Relaxed structures: Fe4PtPd3

One point defect at a time was put into Fe4PtPd3: Pd-on-Fe antisite; Pd vacancy (site 1 of 3). The perfect cell has 32 atoms. Its lattice was held, and the atoms relaxed.

Fe4PtPd3 (Cmmm), spin-polarized, relaxed in r2SCAN:
{"group": "Cmmm", "cell": {"a": 5.435, "b": 7.445, "c": 5.437}, "sites": [["Fe", "8m", 0.25, 0.25, 0.2506], ["Pd", "2a", 0, 0, 0], ["Pd", "2b", 0, 0.5, 0], ["Pd", "2c", 0, 0.5, 0.5], ["Pt", "2d", 0, 0, 0.5]]}

A neutral Pd-on-Fe antisite in Fe4PtPd3 (Cmmm), 32-atom cell, spin-polarized, relaxed in r2SCAN:
32
Lattice="-5.435 0 -5.437 5.435 0 -5.437 -5.435 -7.4454 0" pbc="T T T"
Fe -4.076 -5.584 -9.505
Fe -1.359 -1.861 -9.511
Pt -2.707 -3.677 -8.166
Pt -0.011 -0.046 -8.166
Fe -6.79 -5.584 -6.803
Pd -4.076 -5.584 -6.783
Fe -1.362 -5.584 -6.803
Fe -1.359 -1.861 -6.795
Fe 1.362 -1.881 -6.801
Fe -4.079 -1.841 -6.801
Pd -8.156 -7.435 -5.439
Pd 0.003 -7.435 -5.44
Pd -8.155 -3.733 -5.44
Pd -5.446 -3.68 -5.426
Pd -2.708 -3.688 -5.431
Pd 0.003 -3.734 -5.439
Pd -0.01 -0.035 -5.431
Pd 2.729 -0.042 -5.426
Fe -6.793 -5.582 -4.077
Fe -4.076 -5.584 -4.077
Fe -1.36 -5.586 -4.077
Fe -4.071 -1.862 -4.075
Fe -1.359 -1.861 -4.07
Fe 1.353 -1.86 -4.075
Pt -5.434 -7.435 -2.716
Pd -2.721 -7.435 -2.715
Pd -5.431 -3.733 -2.715
Pt -2.719 -3.733 -2.716
Pd -0.005 -3.699 -2.728
Pd -2.712 -0.024 -2.728
Fe -4.076 -5.584 -1.361
Fe -1.359 -1.861 -1.369

A neutral Pd-on-Fe antisite in Fe4PtPd3 (Cmmm), 32-atom cell, spin-polarized, relaxed in PBEsol:
32
Lattice="-5.346 0 -5.3492 5.346 0 -5.3492 -5.346 -7.41 0" pbc="T T T"
Fe -4.01 -5.557 -9.373
Fe -1.337 -1.852 -9.353
Pt -2.66 -3.664 -8.037
Pt -0.013 -0.041 -8.037
Fe -6.699 -5.558 -6.694
Pd -4.01 -5.557 -6.676
Fe -1.32 -5.557 -6.694
Fe -1.337 -1.852 -6.693
Fe 1.337 -1.864 -6.695
Fe -4.01 -1.841 -6.695
Pd -8.024 -7.407 -5.353
Pd 0.005 -3.708 -5.353
Pd -5.359 -3.662 -5.337
Pd -2.661 -3.668 -5.341
Pd -0.012 -0.037 -5.341
Pd 2.686 -0.043 -5.337
Fe -6.682 -5.556 -4.008
Fe -4.01 -5.557 -3.991
Fe -1.337 -5.559 -4.008
Fe -4.008 -1.853 -4.004
Fe -1.337 -1.852 -4.003
Fe 1.335 -1.852 -4.004
Pt -5.344 -7.405 -2.671
Pd -2.678 -7.405 -2.67
Pd -5.341 -3.71 -2.67
Pt -2.675 -3.71 -2.671
Pd -0.007 -3.677 -2.686
Pd -2.666 -0.028 -2.686
Fe -4.01 -5.557 -1.342
Fe -1.337 -1.852 -1.346
Pd -5.342 -7.406 -0.005
Pd -2.677 -3.709 -0.005

A neutral Pd vacancy (site 1 of 3) in Fe4PtPd3 (Cmmm), 32-atom cell, spin-polarized, relaxed in r2SCAN:
{"group": "Fmmm", "cell": {"a": 10.87, "b": 10.874, "c": 14.891}, "sites": [["Fe", "32p", 0.1237, 0.1242, 0.1225], ["Fe", "32p", 0.1248, 0.1248, 0.3745], ["Pd", "4b", 0, 0, 0.5], ["Pd", "8c", 0, 0.25, 0.25], ["Pd", "8d", 0.25, 0, 0.25], ["Pd", "8e", 0.25, 0.25, 0], ["Pd", "8g", 0.2462, 0, 0], ["Pd", "8i", 0, 0, 0.2462], ["Pt", "8f", 0.25, 0.25, 0.25], ["Pt", "8h", 0, 0.2455, 0]]}

A neutral Pd vacancy (site 1 of 3) in Fe4PtPd3 (Cmmm), 32-atom cell, spin-polarized, relaxed in PBEsol:
{"group": "Fmmm", "cell": {"a": 10.692, "b": 10.698, "c": 14.82}, "sites": [["Fe", "32p", 0.1236, 0.1247, 0.1234], ["Fe", "32p", 0.1249, 0.1253, 0.3751], ["Pd", "4b", 0, 0, 0.5], ["Pd", "8c", 0, 0.25, 0.25], ["Pd", "8d", 0.25, 0, 0.25], ["Pd", "8e", 0.25, 0.25, 0], ["Pd", "8g", 0.2438, 0, 0], ["Pd", "8i", 0, 0, 0.2479], ["Pt", "8f", 0.25, 0.25, 0.25], ["Pt", "8h", 0, 0.2439, 0]]}
